Relaxed structures: GaAlB2Sb4

In GaAlB2Sb4, every Sb atom was replaced by P or As. Each began in the structure of GaAlB2Sb4, and the atoms and the lattice relaxed within its symmetry.

GaAlB2Sb4 (Pmm2), unstable to distortion according to a learned potential, relaxed in PBEsol (VASP):
{"group": "Pmm2", "cell": {"a": 3.668, "b": 5.249, "c": 9.59}, "sites": [["Al", "1a", 0, 0, 0.152], ["B", "1b", 0, 0.5, 0.8742], ["B", "1d", 0.5, 0.5, 0.2681], ["Ga", "1c", 0.5, 0, 0.6371], ["Sb", "1a", 0, 0, 0.8618], ["Sb", "1b", 0, 0.5, 0.1179], ["Sb", "1c", 0.5, 0, 0.3576], ["Sb", "1d", 0.5, 0.5, 0.7314]]}

GaAlB2P4 (Pmm2), unstable to distortion according to a learned potential, relaxed in PBEsol (VASP):
{"group": "Pmm2", "cell": {"a": 3.3, "b": 4.661, "c": 8.255}, "sites": [["Al", "1a", 0, 0, 0.1645], ["B", "1b", 0, 0.5, 0.8735], ["B", "1d", 0.5, 0.5, 0.2464], ["Ga", "1c", 0.5, 0, 0.6418], ["P", "1a", 0, 0, 0.8614], ["P", "1b", 0, 0.5, 0.1113], ["P", "1c", 0.5, 0, 0.3592], ["P", "1d", 0.5, 0.5, 0.7419]]}

GaAlB2As4 (Pmm2), unstable to distortion according to a learned potential, relaxed in PBEsol (VASP):
{"group": "Pmm2", "cell": {"a": 3.44, "b": 4.878, "c": 8.727}, "sites": [["Al", "1a", 0, 0, 0.1641], ["As", "1a", 0, 0, 0.8659], ["As", "1b", 0, 0.5, 0.1107], ["As", "1c", 0.5, 0, 0.3593], ["As", "1d", 0.5, 0.5, 0.7342], ["B", "1b", 0, 0.5, 0.8714], ["B", "1d", 0.5, 0.5, 0.2521], ["Ga", "1c", 0.5, 0, 0.6424]]}
